Relaxed structures: SrMoO2S

In SrMoO2S, every Sr atom was replaced by Ca, Ba or Pb. Each began in the structure of SrMoO2S, and the atoms and the lattice relaxed within its symmetry.

SrMoO2S (P4/mmm), unstable to distortion according to a learned potential, relaxed in PBEsol (VASP):
{"group": "P4/mmm", "cell": {"a": 3.97, "c": 4.848}, "sites": [["Mo", "1d", 0.5, 0.5, 0.5], ["O", "2e", 0, 0.5, 0.5], ["S", "1c", 0.5, 0.5, 0], ["Sr", "1a", 0, 0, 0]]}

BaMoO2S (P4/mmm), held on the lattice of SrMoO2S, relaxed in PBEsol (VASP):
{"group": "P4/mmm", "cell": {"a": 3.97, "c": 4.848}, "sites": [["Ba", "1a", 0, 0, 0], ["Mo", "1d", 0.5, 0.5, 0.5], ["O", "2e", 0, 0.5, 0.5], ["S", "1c", 0.5, 0.5, 0]]}
